Relaxed structures: Hg2Zn2S3Se

One point defect at a time was put into Hg2Zn2S3Se: Zn vacancy (site 2 of 2); Se-on-Hg antisite (next to 3 S and 1 Se); Hg vacancy (next to 1 S and 3 Se). The perfect cell has 32 atoms. Its lattice was held, and the atoms relaxed.

A neutral Zn vacancy (site 2 of 2) in Hg2Zn2S3Se (P3m1), 32-atom cell, relaxed in PBEsol (GPAW):
{"group": "P3m1", "cell": {"a": 7.974, "c": 13.36}, "sites": [["Hg", "1a", 0, 0, 0.0327], ["Hg", "1b", "1/3", "2/3", 0.7176], ["Hg", "3d", 0.0058, 0.5029, 0.0255], ["Hg", "3d", 0.3088, 0.1544, 0.7324], ["S", "1a", 0, 0, 0.217], ["S", "1a", 0, 0, 0.638], ["S", "1c", "2/3", "1/3", 0.4393], ["S", "3d", 0, 0.5, 0.2114], ["S", "3d", 0.1691, 0.3382, 0.4416], ["S", "3d", 0.5049, 0.0098, 0.6619], ["Se", "1b", "1/3", "2/3", 0.924], ["Se", "3d", 0.3303, 0.1651, 0.9307], ["Zn", "1c", "2/3", "1/3", 0.2662], ["Zn", "3d", 0.0095, 0.5047, 0.4843], ["Zn", "3d", 0.1681, 0.3362, 0.2716]]}

A neutral Se-on-Hg antisite (next to 3 S and 1 Se) in Hg2Zn2S3Se (P3m1), 32-atom cell, spin-polarized, relaxed in PBEsol (GPAW):
{"group": "P3m1", "cell": {"a": 7.974, "c": 13.36}, "sites": [["Hg", "1c", "2/3", "1/3", 0.0215], ["Hg", "3d", 0.0199, 0.5099, 0.7109], ["Hg", "3d", 0.1907, 0.3813, 0.0246], ["S", "1b", "1/3", "2/3", 0.4432], ["S", "1c", "2/3", "1/3", 0.2078], ["S", "1c", "2/3", "1/3", 0.6586], ["S", "3d", 0.1493, 0.2986, 0.6599], ["S", "3d", 0.1689, 0.3378, 0.2121], ["S", "3d", 0.3343, 0.1671, 0.4336], ["Se", "1a", 0, 0, 0.8076], ["Se", "1a", 0, 0, 0.9802], ["Se", "3d", 0.5037, 0.0074, 0.9191], ["Zn", "1b", "1/3", "2/3", 0.2701], ["Zn", "1c", "2/3", "1/3", 0.4868], ["Zn", "3d", 0.1642, 0.3285, 0.4877], ["Zn", "3d", 0.3341, 0.167, 0.2602]]}

A neutral Hg vacancy (next to 1 S and 3 Se) in Hg2Zn2S3Se (P3m1), 32-atom cell, relaxed in PBEsol (GPAW):
{"group": "P3m1", "cell": {"a": 7.974, "c": 13.36}, "sites": [["Hg", "1b", "1/3", "2/3", 0.7292], ["Hg", "3d", 0.3289, 0.1645, 0.7491], ["Hg", "3d", 0.5082, 0.0164, 0.016], ["S", "1a", 0, 0, 0.2013], ["S", "1a", 0, 0, 0.6602], ["S", "1c", "2/3", "1/3", 0.4352], ["S", "3d", 0.0001, 0.5001, 0.2071], ["S", "3d", 0.1673, 0.3345, 0.4359], ["S", "3d", 0.504, 0.008, 0.6636], ["Se", "1b", "1/3", "2/3", 0.9293], ["Se", "3d", 0.2785, 0.1392, 0.942], ["Zn", "1a", 0, 0, 0.4852], ["Zn", "1c", "2/3", "1/3", 0.2586], ["Zn", "3d", 0.1599, 0.3197, 0.258], ["Zn", "3d", 0.5002, 0.0005, 0.4872]]}
